Relaxed structures: Mg4Ag5Cd

The amount of In in Mg4Ag5Cd was varied, by putting it in place of one Mg atom (site 1 of 2) in cells of 40, 20 and 10 atoms. In each cell the atoms and the lattice relaxed.

Mg4Ag5Cd (P4/mmm), relaxed in r2SCAN (VASP):
{"group": "P4/mmm", "cell": {"a": 3.324, "c": 16.375}, "sites": [["Ag", "1b", 0, 0, 0.5], ["Ag", "2g", 0, 0, 0.1048], ["Ag", "2g", 0, 0, 0.3008], ["Cd", "1c", 0.5, 0.5, 0], ["Mg", "2h", 0.5, 0.5, 0.202], ["Mg", "2h", 0.5, 0.5, 0.4007]]}

Mg4Ag5Cd (P4/mmm), relaxed in MS2 (VASP):
{"group": "P4/mmm", "cell": {"a": 3.312, "c": 16.3}, "sites": [["Ag", "1b", 0, 0, 0.5], ["Ag", "2g", 0, 0, 0.1032], ["Ag", "2g", 0, 0, 0.3001], ["Cd", "1c", 0.5, 0.5, 0], ["Mg", "2h", 0.5, 0.5, 0.2008], ["Mg", "2h", 0.5, 0.5, 0.4004]]}

Mg4Ag5Cd (P4/mmm), relaxed in AM05 (SIESTA):
{"group": "P4/mmm", "cell": {"a": 3.323, "c": 16.297}, "sites": [["Ag", "1b", 0, 0, 0.5], ["Ag", "2g", 0, 0, 0.1023], ["Ag", "2g", 0, 0, 0.2997], ["Cd", "1c", 0.5, 0.5, 0], ["Mg", "2h", 0.5, 0.5, 0.2001], ["Mg", "2h", 0.5, 0.5, 0.4001]]}

In substituting for Mg (site 1 of 2) in Mg4Ag5Cd (P4/mmm), 6.25% In, relaxed in r2SCAN (VASP):
{"group": "I4mm", "cell": {"a": 6.544, "c": 33.929}, "sites": [["Ag", "8c", 0.2445, 0.2445, 0.9019], ["Ag", "8c", 0.2473, 0.2473, 0.8015], ["Ag", "8c", 0.2485, 0.2485, 0.5006], ["Ag", "8c", 0.2498, 0.2498, 0.0993], ["Ag", "8c", 0.2499, 0.2499, 0.1967], ["Cd", "2a", 0, 0, 0.2485], ["Cd", "2a", 0, 0, 0.7489], ["Cd", "4b", 0, 0.5, 0.249], ["In", "2a", 0, 0, 0.3522], ["Mg", "2a", 0, 0, 0.0497], ["Mg", "2a", 0, 0, 0.148], ["Mg", "2a", 0, 0, 0.4509], ["Mg", "2a", 0, 0, 0.5502], ["Mg", "2a", 0, 0, 0.6481], ["Mg", "2a", 0, 0, 0.8512], ["Mg", "2a", 0, 0, 0.952], ["Mg", "4b", 0, 0.5, 0.0499], ["Mg", "4b", 0, 0.5, 0.1482], ["Mg", "4b", 0, 0.5, 0.3515], ["Mg", "4b", 0, 0.5, 0.4515]]}

In substituting for Mg (site 1 of 2) in Mg4Ag5Cd (P4/mmm), 6.25% In, relaxed in PBE (VASP):
{"group": "I4mm", "cell": {"a": 6.616, "c": 34.277}, "sites": [["Ag", "8c", 0.2437, 0.2437, 0.9021], ["Ag", "8c", 0.2462, 0.2462, 0.8019], ["Ag", "8c", 0.2482, 0.2482, 0.5006], ["Ag", "8c", 0.2495, 0.2495, 0.1963], ["Ag", "8c", 0.2498, 0.2498, 0.0992], ["Cd", "2a", 0, 0, 0.2487], ["Cd", "2a", 0, 0, 0.7486], ["Cd", "4b", 0, 0.5, 0.2491], ["In", "2a", 0, 0, 0.3523], ["Mg", "2a", 0, 0, 0.0496], ["Mg", "2a", 0, 0, 0.1479], ["Mg", "2a", 0, 0, 0.4508], ["Mg", "2a", 0, 0, 0.5502], ["Mg", "2a", 0, 0, 0.6481], ["Mg", "2a", 0, 0, 0.8513], ["Mg", "2a", 0, 0, 0.9522], ["Mg", "4b", 0, 0.5, 0.0499], ["Mg", "4b", 0, 0.5, 0.1481], ["Mg", "4b", 0, 0.5, 0.3516], ["Mg", "4b", 0, 0.5, 0.4515]]}

In substituting for Mg (site 1 of 2) in Mg4Ag5Cd (P4/mmm), 12.5% In, relaxed in r2SCAN (VASP):
20
Lattice="-3.3265 3.3265 0 -3.3265 -3.3265 0 3.3265 0 16.5137" pbc="T T T"
Ag -3.326 0 1.66
Ag 0 0 1.66
Mg -1.663 1.663 3.342
In -1.663 -1.663 3.356
Ag -3.326 0 5.045
Ag 0 0 5.045
Mg -1.663 -1.663 6.671
Mg -1.663 1.663 6.675
Ag -3.326 0 8.284
Ag 0 0 8.284
Mg -1.663 -1.663 9.914
Mg -1.663 1.663 9.909
Ag -3.327 0 11.543
Ag 0 0 11.543
Mg -1.663 1.663 13.149
Mg -1.663 -1.663 13.159
Ag -3.326 0 14.753
Ag 0 0 14.753
Cd -1.663 1.663 16.439
Cd -1.663 -1.663 16.466

In substituting for Mg (site 1 of 2) in Mg4Ag5Cd (P4/mmm), 12.5% In, relaxed in PBE (VASP):
20
Lattice="-3.3578 3.3578 0 -3.3578 -3.3578 0 3.3578 0 16.7448" pbc="T T T"
Ag -3.358 0 1.69
Ag 0 0 1.69
In -1.679 -1.679 3.408
Mg -1.679 1.679 3.394
Ag -3.358 0 5.133
Ag 0 0 5.133
Mg -1.679 -1.679 6.778
Mg -1.679 1.679 6.778
Ag -3.358 0 8.407
Ag 0 0 8.407
Mg -1.679 1.679 10.049
Mg -1.679 -1.679 10.056
Ag -3.358 0 11.7
Ag 0 0 11.7
Mg -1.679 -1.679 13.333
Mg -1.679 1.679 13.323
Ag -3.358 0 14.934
Ag 0 0 14.934
Cd -1.679 -1.679 16.688
Cd -1.679 1.679 16.658

In substituting for Mg (site 1 of 2) in Mg4Ag5Cd (P4/mmm), 25% In, relaxed in r2SCAN (VASP):
10
Lattice="3.389 0 0 0 3.389 0 0 0 16.1597" pbc="T T T"
Ag 0 0 1.522
In 1.694 1.694 3.275
Ag 0 0 5.03
Mg 1.694 1.694 6.58
Ag 0 0 8.133
Mg 1.694 1.694 9.72
Ag 0 0 11.298
Mg 1.694 1.694 12.866
Ag 0 0 14.419
Cd 1.694 1.694 16.035

In substituting for Mg (site 1 of 2) in Mg4Ag5Cd (P4/mmm), 25% In, relaxed in PBE (VASP):
10
Lattice="3.4282 0 0 0 3.4282 0 0 0 16.3379" pbc="T T T"
Ag 0 0 1.532
In 1.714 1.714 3.314
Ag 0 0 5.11
Mg 1.714 1.714 6.661
Ag 0 0 8.234
Mg 1.714 1.714 9.83
Ag 0 0 11.42
Mg 1.714 1.714 13.003
Ag 0 0 14.553
Cd 1.714 1.714 16.2

In substituting for Mg (site 1 of 2) in Mg4Ag5Cd (P4/mmm), 25% In, relaxed in MS2 (VASP):
10
Lattice="3.3732 0 0 0 3.3732 0 0 0 16.0242" pbc="T T T"
Ag 0 0 1.52
In 1.687 1.687 3.221
Ag 0 0 4.935
Mg 1.687 1.687 6.503
Ag 0 0 8.055
Mg 1.687 1.687 9.64
Ag 0 0 11.216
Mg 1.687 1.687 12.784
Ag 0 0 14.336
Cd 1.687 1.687 15.924

In substituting for Mg (site 1 of 2) in Mg4Ag5Cd (P4/mmm), 25% In, relaxed in AM05 (SIESTA):
10
Lattice="3.3597 0 0 0 3.3597 0 0 0 16.2862" pbc="T T T"
Ag 0 0 1.52
In 1.68 1.68 3.277
Ag 0 0 5.043
Mg 1.68 1.68 6.614
Ag 0 0 8.187
Mg 1.68 1.68 9.798
Ag 0 0 11.401
Mg 1.68 1.68 12.991
Ag 0 0 14.566
Cd 1.68 1.68 16.177
